Relaxed structures: Au

In pure Au, a fraction x of the Au atoms was replaced by Ag. Every composition used one cell of 4 atoms, and the atoms and the lattice relaxed.

AgAu3 (Pm-3m), relaxed in PBEsol (VASP):
{"group": "Pm-3m", "cell": {"a": 4.07}, "sites": [["Ag", "1a", 0, 0, 0], ["Au", "3c", 0, 0.5, 0.5]]}

Ag3Au (Pm-3m), relaxed in PBE (SIESTA):
{"group": "Pm-3m", "cell": {"a": 4.157}, "sites": [["Ag", "3d", 0, 0, 0.5], ["Au", "1b", 0.5, 0.5, 0.5]]}

Ag (Fm-3m), relaxed in PBE (Quantum ESPRESSO):
{"group": "Fm-3m", "cell": {"a": 4.13}, "sites": [["Ag", "4a", 0, 0, 0]]}
